Relaxed structures: FeCoNi

In FeCoNi, every Fe atom was replaced by Mn, Mo or Ru. Each began in the structure of FeCoNi, and the atoms and the lattice relaxed within its symmetry.

MoCoNi (I4mm), spin-polarized, relaxed in PBEsol (VASP):
{"group": "I4mm", "cell": {"a": 2.592, "c": 10.622}, "sites": [["Co", "2a", 0, 0, 0.0053], ["Mo", "2a", 0, 0, 0.3358], ["Ni", "2a", 0, 0, 0.659]]}

MoCoNi (I4mm), held on the lattice of FeCoNi, spin-polarized, relaxed in PBEsol (VASP):
{"group": "I4mm", "cell": {"a": 2.455, "c": 10.627}, "sites": [["Co", "2a", 0, 0, 0.0068], ["Mo", "2a", 0, 0, 0.3348], ["Ni", "2a", 0, 0, 0.6584]]}
